Crystal record: Sr2PtSn6 (P-3m1)

The starting structure is a calculated one from the Alexandria database (agm003506106).

Method
The geometry is from r2SCAN (our DFT code, 500 eV cutoff) under symmetry constraints. Values from PBEsol (our DFT code) and the machine-learned potential PET-MAD-S 1.6 follow a separate relaxation.

Computing times, on virtual CPUs of a shared AMD EPYC server
Method | k-points | One run
r2SCAN (our DFT code) | 5×5×5 | 54 s on 1 CPU
r2SCAN (VASP) | 5×5×5 | not given
PBEsol (our DFT code) | 5×5×5 | 26 s on 1 CPU
r2SCAN+SOC (our DFT code) | 5×5×5 | 64 s on 2 CPUs
HSE06 (our DFT code) | 5×5×5 | 1.7 min on 6 CPUs
PET-MAD-S 1.6 | n/a | under 1 s on 1 CPU
One run is the wall time to compute the 9-atom cell from scratch, at fixed geometry with those k-points, plus any analysis of its bands, orbitals and charges, which differs between methods.

The density of states is a broadened average over interpolated bands, and can be 20% or more from the value at the Fermi level itself.

Structure
The crystal is trigonal (P-3m1). Its primitive cell in fractional coordinates:
a, b, c = 6.808, 6.808, 6.05 Å; α, β, γ = 90°, 90°, 120°
Sr 0.3333 0.6667 0.1668
Sr 0.6667 0.3333 0.8332
Sn 0.1715 0.8285 0.6901
Sn 0.8285 0.1715 0.3099
Sn 0.1715 0.343 0.6901
Sn 0.8285 0.657 0.3099
Sn 0.657 0.8285 0.6901
Sn 0.343 0.1715 0.3099
Pt 0 0 0

Properties
Property | Method and value
Formation energy (eV/atom) | r2SCAN gives −0.505, PBEsol gives −0.552, PET-MAD-S 1.6 gives −0.495
Volume per atom (Å³) | r2SCAN gives 26.98, PBEsol gives 26.14, PET-MAD-S 1.6 gives 27.15
Bulk modulus (GPa) | PBEsol gives 54, PET-MAD-S 1.6 gives 41
Density of states at E_F (states/eV per atom) | r2SCAN gives 0.42, PBEsol gives 0.47
Highest phonon at Γ (cm⁻¹) | PBEsol gives 149, PET-MAD-S 1.6 gives 150

It has no band gap in r2SCAN. It has none in HSE06 either.

Stability
At 0 K, PBEsol finds no imaginary vibration at the zone centre.